Relaxed structures: Mg2Sc2Zr

In Mg2Sc2Zr, every Mg atom was replaced by Al, Zn or In. Each began in the structure of Mg2Sc2Zr, and the atoms and the lattice relaxed within its symmetry.

Mg2Sc2Zr (I4/mmm), relaxed in r2SCAN (our DFT code):
{"group": "I4/mmm", "cell": {"a": 3.258, "c": 22.135}, "sites": [["Mg", "4e", 0, 0, 0.2033], ["Sc", "4e", 0, 0, 0.4001], ["Zr", "2a", 0, 0, 0]]}

Mg2Sc2Zr (I4/mmm), relaxed in AM05 (VASP):
{"group": "I4/mmm", "cell": {"a": 3.217, "c": 22.1}, "sites": [["Mg", "4e", 0, 0, 0.2021], ["Sc", "4e", 0, 0, 0.4016], ["Zr", "2a", 0, 0, 0]]}

Mg2Sc2Zr (I4/mmm), relaxed in r2SCAN+SOC (our DFT code):
{"group": "I4/mmm", "cell": {"a": 3.259, "c": 22.123}, "sites": [["Mg", "4e", 0, 0, 0.2033], ["Sc", "4e", 0, 0, 0.4001], ["Zr", "2a", 0, 0, 0]]}

Mg2Sc2Zr (I4/mmm), relaxed in TM (VASP):
{"group": "I4/mmm", "cell": {"a": 3.233, "c": 22.013}, "sites": [["Mg", "4e", 0, 0, 0.2034], ["Sc", "4e", 0, 0, 0.3996], ["Zr", "2a", 0, 0, 0]]}

Mg2Sc2Zr (I4/mmm), relaxed in HSE06 (our DFT code):
{"group": "I4/mmm", "cell": {"a": 3.279, "c": 21.95}, "sites": [["Mg", "4e", 0, 0, 0.2032], ["Sc", "4e", 0, 0, 0.4009], ["Zr", "2a", 0, 0, 0]]}

Al2Sc2Zr (I4/mmm), relaxed in PBEsol (our DFT code):
{"group": "I4/mmm", "cell": {"a": 3.16, "c": 19.997}, "sites": [["Al", "4e", 0, 0, 0.2107], ["Sc", "4e", 0, 0, 0.387], ["Zr", "2a", 0, 0, 0]]}

Al2Sc2Zr (I4/mmm), relaxed in AM05 (VASP):
{"group": "I4/mmm", "cell": {"a": 3.162, "c": 20.01}, "sites": [["Al", "4e", 0, 0, 0.2108], ["Sc", "4e", 0, 0, 0.3868], ["Zr", "2a", 0, 0, 0]]}

Al2Sc2Zr (I4/mmm), relaxed in r2SCAN+SOC (our DFT code):
{"group": "I4/mmm", "cell": {"a": 3.195, "c": 20.125}, "sites": [["Al", "4e", 0, 0, 0.2121], ["Sc", "4e", 0, 0, 0.3853], ["Zr", "2a", 0, 0, 0]]}

Al2Sc2Zr (I4/mmm), relaxed in TM (VASP):
{"group": "I4/mmm", "cell": {"a": 3.179, "c": 20.015}, "sites": [["Al", "4e", 0, 0, 0.212], ["Sc", "4e", 0, 0, 0.3854], ["Zr", "2a", 0, 0, 0]]}

Al2Sc2Zr (I4/mmm), relaxed in HSE06 (our DFT code):
{"group": "I4/mmm", "cell": {"a": 3.241, "c": 19.734}, "sites": [["Al", "4e", 0, 0, 0.2125], ["Sc", "4e", 0, 0, 0.3869], ["Zr", "2a", 0, 0, 0]]}

Zn2Sc2Zr (I4/mmm), relaxed in PBEsol (our DFT code):
{"group": "I4/mmm", "cell": {"a": 3.1, "c": 19.843}, "sites": [["Sc", "4e", 0, 0, 0.3846], ["Zn", "4e", 0, 0, 0.2134], ["Zr", "2a", 0, 0, 0]]}

Zn2Sc2Zr (I4/mmm), relaxed in AM05 (VASP):
{"group": "I4/mmm", "cell": {"a": 3.101, "c": 19.922}, "sites": [["Sc", "4e", 0, 0, 0.3848], ["Zn", "4e", 0, 0, 0.2133], ["Zr", "2a", 0, 0, 0]]}

Zn2Sc2Zr (I4/mmm), relaxed in r2SCAN+SOC (our DFT code):
{"group": "I4/mmm", "cell": {"a": 3.149, "c": 19.926}, "sites": [["Sc", "4e", 0, 0, 0.3827], ["Zn", "4e", 0, 0, 0.215], ["Zr", "2a", 0, 0, 0]]}

Zn2Sc2Zr (I4/mmm), relaxed in TM (VASP):
{"group": "I4/mmm", "cell": {"a": 3.132, "c": 19.758}, "sites": [["Sc", "4e", 0, 0, 0.3827], ["Zn", "4e", 0, 0, 0.2148], ["Zr", "2a", 0, 0, 0]]}

Zn2Sc2Zr (I4/mmm), relaxed in HSE06 (our DFT code):
{"group": "I4/mmm", "cell": {"a": 3.172, "c": 20.061}, "sites": [["Sc", "4e", 0, 0, 0.3858], ["Zn", "4e", 0, 0, 0.2134], ["Zr", "2a", 0, 0, 0]]}

In2Sc2Zr (I4/mmm), unstable to distortion according to a learned potential, relaxed in PBEsol (our DFT code):
{"group": "I4/mmm", "cell": {"a": 3.167, "c": 22.572}, "sites": [["In", "4e", 0, 0, 0.1982], ["Sc", "4e", 0, 0, 0.4006], ["Zr", "2a", 0, 0, 0]]}

In2Sc2Zr (I4/mmm), unstable to distortion according to a learned potential, relaxed in AM05 (VASP):
{"group": "I4/mmm", "cell": {"a": 3.169, "c": 22.641}, "sites": [["In", "4e", 0, 0, 0.1984], ["Sc", "4e", 0, 0, 0.4005], ["Zr", "2a", 0, 0, 0]]}

In2Sc2Zr (I4/mmm), unstable to distortion according to a learned potential, relaxed in r2SCAN+SOC (our DFT code):
{"group": "I4/mmm", "cell": {"a": 3.198, "c": 22.935}, "sites": [["In", "4e", 0, 0, 0.1985], ["Sc", "4e", 0, 0, 0.3997], ["Zr", "2a", 0, 0, 0]]}

In2Sc2Zr (I4/mmm), unstable to distortion according to a learned potential, relaxed in TM (VASP):
{"group": "I4/mmm", "cell": {"a": 3.176, "c": 22.739}, "sites": [["In", "4e", 0, 0, 0.1991], ["Sc", "4e", 0, 0, 0.3994], ["Zr", "2a", 0, 0, 0]]}

In2Sc2Zr (I4/mmm), unstable to distortion according to a learned potential, relaxed in HSE06 (our DFT code):
{"group": "I4/mmm", "cell": {"a": 3.185, "c": 23.37}, "sites": [["In", "4e", 0, 0, 0.1972], ["Sc", "4e", 0, 0, 0.4014], ["Zr", "2a", 0, 0, 0]]}

Zn2Sc2Zr (I4/mmm), held on the lattice of Mg2Sc2Zr, relaxed in r2SCAN (our DFT code):
{"group": "I4/mmm", "cell": {"a": 3.258, "c": 22.135}, "sites": [["Sc", "4e", 0, 0, 0.3867], ["Zn", "4e", 0, 0, 0.2115], ["Zr", "2a", 0, 0, 0]]}

Zn2Sc2Zr (I4/mmm), held on the lattice of Mg2Sc2Zr, relaxed in PBEsol (our DFT code):
{"group": "I4/mmm", "cell": {"a": 3.211, "c": 22.07}, "sites": [["Sc", "4e", 0, 0, 0.3882], ["Zn", "4e", 0, 0, 0.2108], ["Zr", "2a", 0, 0, 0]]}

Zn2Sc2Zr (I4/mmm), held on the lattice of Mg2Sc2Zr, relaxed in AM05 (VASP):
{"group": "I4/mmm", "cell": {"a": 3.217, "c": 22.1}, "sites": [["Sc", "4e", 0, 0, 0.3884], ["Zn", "4e", 0, 0, 0.2109], ["Zr", "2a", 0, 0, 0]]}

Zn2Sc2Zr (I4/mmm), held on the lattice of Mg2Sc2Zr, relaxed in r2SCAN+SOC (our DFT code):
{"group": "I4/mmm", "cell": {"a": 3.259, "c": 22.124}, "sites": [["Sc", "4e", 0, 0, 0.3866], ["Zn", "4e", 0, 0, 0.2115], ["Zr", "2a", 0, 0, 0]]}

Zn2Sc2Zr (I4/mmm), held on the lattice of Mg2Sc2Zr, relaxed in TM (VASP):
{"group": "I4/mmm", "cell": {"a": 3.234, "c": 22.008}, "sites": [["Sc", "4e", 0, 0, 0.3861], ["Zn", "4e", 0, 0, 0.2117], ["Zr", "2a", 0, 0, 0]]}

Zn2Sc2Zr (I4/mmm), held on the lattice of Mg2Sc2Zr, relaxed in HSE06 (our DFT code):
{"group": "I4/mmm", "cell": {"a": 3.28, "c": 21.947}, "sites": [["Sc", "4e", 0, 0, 0.3876], ["Zn", "4e", 0, 0, 0.2121], ["Zr", "2a", 0, 0, 0]]}
